Relaxed structures: MgHg2ZnTe4

Films of MgHg2ZnTe4 with (11-20) faces were cut to different thicknesses. Each has the bulk's composition, and bare surfaces. Indices refer to the conventional cell of the ordered crystal (R3m). The in-plane lattice was held at the bulk's, and all atoms relaxed.

MgHg2ZnTe4 (R3m), relaxed in HSE06:
{"group": "R3m", "cell": {"a": 4.556, "c": 44.534}, "sites": [["Hg", "3a", 0, 0, 0.5009], ["Hg", "3a", 0, 0, 0.7481], ["Mg", "3a", 0, 0, 0.2518], ["Te", "3a", 0, 0, 0.0589], ["Te", "3a", 0, 0, 0.3149], ["Te", "3a", 0, 0, 0.5646], ["Te", "3a", 0, 0, 0.8115], ["Zn", "3a", 0, 0, 0.9992]]}

The (11-20) surface of MgHg2ZnTe4 (R3m), 4.5 Å film, relaxed in HSE06:
16
Lattice="15.0658 0 0 -1.3776 7.7696 0 0 0 15.2598" pbc="T T F"
Te 10.203 0.279 6.236
Te 6.023 2.227 6.181
Te 1.84 4.18 6.206
Te 13.023 6.049 6.448
Hg 3.443 2.138 7.225
Hg 7.607 0.206 7.266
Zn -0.537 4.06 7.269
Mg 10.416 6.113 7.36
Mg 11.105 2.228 7.9
Zn 0.152 0.175 7.991
Hg 6.918 4.091 7.994
Hg 2.754 6.023 8.035
Te 13.712 2.164 8.811
Te 9.514 4.164 9.024
Te 2.529 0.295 9.054
Te 5.335 6.112 9.079

The (11-20) surface of MgHg2ZnTe4 (R3m), 4.5 Å film, relaxed in PBEsol:
16
Lattice="14.951 0.0008 0 -1.3667 7.7081 0 0 0 15.2598" pbc="T T F"
Te 10.117 0.284 6.208
Te 5.974 2.211 6.182
Te 1.813 4.146 6.207
Te 12.939 5.976 6.454
Hg 3.413 2.126 7.232
Hg 7.552 0.208 7.273
Zn -0.525 4.009 7.286
Mg 10.341 6.096 7.399
Mg 11.024 2.242 7.861
Zn 0.159 0.155 7.973
Hg 6.868 4.062 7.987
Hg 2.73 5.98 8.028
Te 13.622 2.122 8.805
Te 2.496 0.292 9.053
Te 9.434 4.138 9.052
Te 5.291 6.065 9.078

The (11-20) surface of MgHg2ZnTe4 (R3m), 4.5 Å film, relaxed in r2SCAN:
16
Lattice="15.078 0.0039 0 -1.3768 7.7647 0 0 0 15.2598" pbc="T T F"
Te 10.206 0.264 6.243
Te 6.02 2.206 6.159
Te 1.834 4.187 6.187
Te 13.052 6.065 6.475
Hg 3.439 2.145 7.229
Hg 7.602 0.195 7.285
Zn -0.52 4.077 7.265
Mg 10.435 6.11 7.377
Mg 11.123 2.228 7.883
Zn 0.168 0.195 7.994
Hg 6.913 4.078 7.975
Hg 2.751 6.027 8.03
Te 13.74 2.182 8.785
Te 9.518 4.147 9.017
Te 2.522 0.305 9.073
Te 5.331 6.089 9.101

The (11-20) surface of MgHg2ZnTe4 (R3m), 6.8 Å film, relaxed in HSE06:
24
Lattice="15.0658 0 0 -1.3776 7.7696 0 0 0 17.5197" pbc="T T F"
Te 6.137 2.424 6.233
Te 10.37 0.482 6.316
Te 1.874 4.371 6.251
Te 13.116 6.273 6.47
Hg 7.688 0.23 6.943
Hg 3.458 2.196 6.896
Mg 10.43 6.014 6.944
Zn -0.585 4.131 7.061
Te 2.552 0.326 8.76
Mg 10.935 1.745 8.76
Te 13.73 2.26 8.76
Hg 6.64 3.563 8.76
Te 9.515 4.172 8.76
Hg 2.474 5.535 8.76
Te 5.315 6.119 8.76
Zn 13.609 7.56 8.76
Zn -0.585 4.131 10.459
Hg 7.688 0.23 10.576
Hg 3.458 2.196 10.624
Mg 10.43 6.014 10.576
Te 13.116 6.273 11.05
Te 10.37 0.482 11.204
Te 6.137 2.424 11.286
Te 1.874 4.371 11.268

The (11-20) surface of MgHg2ZnTe4 (R3m), 6.8 Å film, relaxed in PBEsol:
24
Lattice="14.951 0.0008 0 -1.3667 7.7081 0 0 0 17.5197" pbc="T T F"
Te 6.097 2.404 6.242
Te 10.286 0.491 6.306
Te 1.849 4.342 6.258
Te 13.053 6.234 6.489
Hg 3.439 2.194 6.933
Hg 7.63 0.223 6.993
Mg 10.365 5.978 6.971
Zn -0.565 4.108 7.121
Te 2.517 0.32 8.76
Mg 10.837 1.712 8.76
Te 13.631 2.226 8.76
Hg 6.578 3.514 8.76
Te 9.421 4.129 8.76
Hg 2.42 5.482 8.76
Te 5.247 6.043 8.76
Zn 13.5 7.501 8.76
Zn -0.565 4.108 10.399
Hg 7.63 0.223 10.526
Mg 10.365 5.978 10.548
Hg 3.439 2.194 10.587
Te 13.053 6.234 11.031
Te 10.286 0.491 11.213
Te 6.097 2.404 11.278
Te 1.849 4.342 11.261

The (11-20) surface of MgHg2ZnTe4 (R3m), 6.8 Å film, relaxed in r2SCAN:
24
Lattice="15.078 0.0039 0 -1.3768 7.7647 0 0 0 17.5197" pbc="T T F"
Te 6.146 2.42 6.215
Te 1.857 4.368 6.233
Te 10.39 0.492 6.319
Te 13.14 6.277 6.482
Hg 3.464 2.206 6.91
Hg 7.707 0.229 6.972
Mg 10.448 6.015 6.952
Zn -0.575 4.147 7.09
Te 2.546 0.32 8.76
Mg 10.953 1.767 8.76
Te 13.758 2.268 8.76
Hg 6.611 3.518 8.76
Te 9.511 4.178 8.76
Hg 2.444 5.495 8.76
Te 5.298 6.098 8.76
Zn 13.628 7.567 8.76
Zn -0.575 4.147 10.43
Hg 7.707 0.229 10.548
Hg 3.464 2.206 10.61
Mg 10.448 6.015 10.568
Te 13.14 6.277 11.037
Te 10.39 0.492 11.201
Te 6.146 2.42 11.304
Te 1.857 4.368 11.287

The (11-20) surface of MgHg2ZnTe4 (R3m), 9.0 Å film, relaxed in HSE06:
32
Lattice="15.0658 0 0 -1.3776 7.7696 0 0 0 19.7795" pbc="T T F"
Te 6.091 2.373 6.143
Te 1.837 4.268 6.136
Te 10.367 0.48 6.228
Te 13.139 6.262 6.492
Hg 7.721 0.29 7.024
Hg 3.454 2.188 7.024
Mg 10.475 6.126 7.126
Zn -0.556 4.14 7.171
Hg 2.597 5.764 8.348
Hg 6.735 3.794 8.441
Mg 10.954 1.82 8.576
Zn 13.671 7.643 8.674
Te 2.588 0.381 8.927
Te 13.737 2.29 8.854
Te 9.557 4.232 8.875
Te 5.359 6.221 8.851
Te 10.245 0.347 10.904
Te 6.048 2.337 10.929
Te 1.899 4.265 10.853
Te 13.049 6.175 10.926
Zn 14.359 3.758 11.105
Mg 10.266 5.705 11.204
Hg 6.046 7.678 11.339
Hg 3.286 1.879 11.431
Zn 0.133 0.255 12.608
Mg 11.163 2.241 12.654
Hg 7.032 4.175 12.755
Hg 2.765 6.073 12.756
Te 13.828 2.377 13.287
Te 2.526 0.384 13.643
Te 9.678 4.365 13.552
Te 5.402 6.258 13.637

The (11-20) surface of MgHg2ZnTe4 (R3m), 9.0 Å film, relaxed in PBEsol:
32
Lattice="14.951 0.0008 0 -1.3667 7.7081 0 0 0 19.7795" pbc="T T F"
Te 10.292 0.473 6.209
Te 6.049 2.358 6.166
Te 1.812 4.238 6.154
Te 13.071 6.221 6.54
Hg 7.676 0.296 7.066
Hg 3.434 2.187 7.065
Zn -0.532 4.115 7.231
Mg 10.41 6.105 7.216
Hg 2.554 5.703 8.38
Hg 6.664 3.739 8.482
Mg 10.867 1.804 8.553
Zn 13.566 7.586 8.707
Te 13.645 2.264 8.87
Te 9.464 4.184 8.92
Te 5.304 6.165 8.861
Te 2.559 0.38 8.95
Te 1.875 4.234 10.829
Te 10.147 0.33 10.86
Te 5.987 2.311 10.919
Te 12.962 6.118 10.909
Zn 14.249 3.732 11.072
Mg 10.184 5.658 11.227
Hg 5.981 7.593 11.298
Hg 3.238 1.849 11.4
Zn 0.151 0.261 12.548
Mg 11.093 2.251 12.563
Hg 6.993 4.15 12.713
Hg 2.751 6.041 12.715
Te 13.754 2.367 13.239
Te 2.496 0.384 13.625
Te 9.608 4.327 13.571
Te 5.365 6.212 13.613

The (11-20) surface of MgHg2ZnTe4 (R3m), 9.0 Å film, relaxed in r2SCAN:
32
Lattice="15.078 0.0039 0 -1.3768 7.7647 0 0 0 19.7795" pbc="T T F"
Te 6.084 2.342 6.118
Te 1.817 4.235 6.107
Te 10.383 0.485 6.233
Te 13.175 6.263 6.521
Hg 7.741 0.288 7.069
Hg 3.454 2.182 7.063
Mg 10.502 6.133 7.138
Zn -0.543 4.143 7.196
Hg 2.594 5.797 8.261
Hg 6.725 3.816 8.377
Mg 10.966 1.829 8.582
Zn 13.696 7.641 8.695
Te 13.759 2.289 8.851
Te 9.557 4.233 8.873
Te 5.344 6.216 8.883
Te 2.584 0.378 8.973
Te 1.895 4.26 10.807
Te 10.245 0.351 10.907
Te 6.032 2.334 10.896
Te 13.07 6.171 10.929
Zn 14.385 3.759 11.084
Mg 10.277 5.711 11.198
Hg 6.037 7.698 11.403
Hg 3.282 1.914 11.519
Zn 0.146 0.26 12.584
Mg 11.19 2.25 12.641
Hg 7.052 4.17 12.711
Hg 2.766 6.064 12.717
Te 13.863 2.381 13.259
Te 9.695 4.367 13.547
Te 2.505 0.352 13.673
Te 5.396 6.224 13.661

The (11-20) surface of MgHg2ZnTe4 (R3m), 11.3 Å film, relaxed in HSE06:
40
Lattice="15.0658 0 0 -1.3776 7.7696 0 0 0 22.0394" pbc="T T F"
Te 6.136 2.447 6.144
Te 1.846 4.363 6.182
Te 10.404 0.548 6.265
Te 13.157 6.307 6.537
Hg 7.735 0.322 6.943
Hg 3.481 2.253 6.902
Mg 10.479 6.14 7.042
Zn -0.55 4.17 7.177
Hg 6.737 3.722 8.564
Hg 2.549 5.681 8.556
Mg 10.973 1.827 8.669
Te 5.359 6.2 8.713
Te 2.574 0.392 8.751
Te 9.565 4.236 8.761
Zn 13.642 7.653 8.766
Te 13.75 2.316 8.856
Te 10.319 0.394 11.02
Hg 3.337 1.89 11.02
Te 6.12 2.377 11.02
Zn 14.349 3.816 11.02
Te 1.902 4.332 11.02
Mg 10.278 5.701 11.02
Te 13.064 6.237 11.02
Hg 6.117 7.664 11.02
Te 13.75 2.316 13.183
Te 2.574 0.392 13.289
Te 9.565 4.236 13.279
Te 5.359 6.2 13.326
Zn 13.642 7.653 13.273
Mg 10.973 1.827 13.37
Hg 6.737 3.722 13.476
Hg 2.549 5.681 13.484
Zn -0.55 4.17 14.863
Mg 10.479 6.14 14.997
Hg 7.735 0.322 15.096
Hg 3.481 2.253 15.137
Te 13.157 6.307 15.503
Te 10.404 0.548 15.775
Te 6.136 2.447 15.896
Te 1.846 4.363 15.857

The (11-20) surface of MgHg2ZnTe4 (R3m), 11.3 Å film, relaxed in PBEsol:
40
Lattice="14.951 0.0008 0 -1.3667 7.7081 0 0 0 22.0394" pbc="T T F"
Te 6.091 2.424 6.169
Te 1.82 4.331 6.209
Te 10.325 0.557 6.265
Te 13.098 6.266 6.589
Hg 7.684 0.321 7.004
Hg 3.459 2.247 6.952
Mg 10.418 6.117 7.106
Zn -0.526 4.143 7.254
Hg 6.664 3.685 8.582
Hg 2.504 5.632 8.578
Mg 10.887 1.805 8.675
Te 5.297 6.142 8.739
Te 2.541 0.391 8.777
Te 9.471 4.191 8.773
Zn 13.539 7.595 8.804
Te 13.659 2.29 8.89
Te 10.241 0.384 11.02
Hg 3.316 1.88 11.02
Te 6.074 2.355 11.02
Zn 14.24 3.787 11.02
Te 1.877 4.296 11.02
Mg 10.205 5.638 11.02
Te 12.985 6.185 11.02
Hg 6.075 7.6 11.02
Te 13.659 2.29 13.149
Zn 13.539 7.595 13.236
Te 2.541 0.391 13.262
Te 9.471 4.191 13.267
Te 5.297 6.142 13.3
Mg 10.887 1.805 13.364
Hg 6.664 3.685 13.457
Hg 2.504 5.632 13.461
Zn -0.526 4.143 14.785
Mg 10.418 6.117 14.933
Hg 7.684 0.321 15.036
Hg 3.459 2.247 15.087
Te 13.098 6.266 15.45
Te 10.325 0.557 15.775
Te 1.82 4.331 15.83
Te 6.091 2.424 15.87

The (11-20) surface of MgHg2ZnTe4 (R3m), 11.3 Å film, relaxed in r2SCAN:
40
Lattice="15.078 0.0039 0 -1.3768 7.7647 0 0 0 22.0394" pbc="T T F"
Te 6.142 2.441 6.121
Te 1.824 4.351 6.163
Te 10.428 0.559 6.266
Te 13.185 6.308 6.564
Hg 3.49 2.262 6.915
Hg 7.758 0.331 6.968
Mg 10.5 6.144 7.055
Zn -0.539 4.177 7.209
Hg 2.524 5.664 8.542
Hg 6.724 3.707 8.551
Mg 10.99 1.839 8.673
Te 5.346 6.19 8.711
Te 2.563 0.393 8.755
Te 9.568 4.236 8.758
Zn 13.658 7.656 8.784
Te 13.774 2.322 8.866
Te 10.338 0.398 11.02
Hg 3.347 1.894 11.02
Te 6.13 2.373 11.02
Zn 14.364 3.821 11.02
Te 1.89 4.329 11.02
Mg 10.288 5.694 11.02
Te 13.083 6.237 11.02
Hg 6.132 7.649 11.02
Te 13.774 2.322 13.174
Te 2.563 0.393 13.284
Te 9.568 4.236 13.281
Te 5.346 6.19 13.328
Zn 13.658 7.656 13.256
Mg 10.99 1.839 13.366
Hg 6.724 3.707 13.489
Hg 2.524 5.664 13.497
Zn -0.539 4.177 14.831
Mg 10.5 6.144 14.984
Hg 7.758 0.331 15.071
Hg 3.49 2.262 15.124
Te 13.185 6.308 15.475
Te 10.428 0.559 15.773
Te 6.142 2.441 15.918
Te 1.824 4.351 15.876
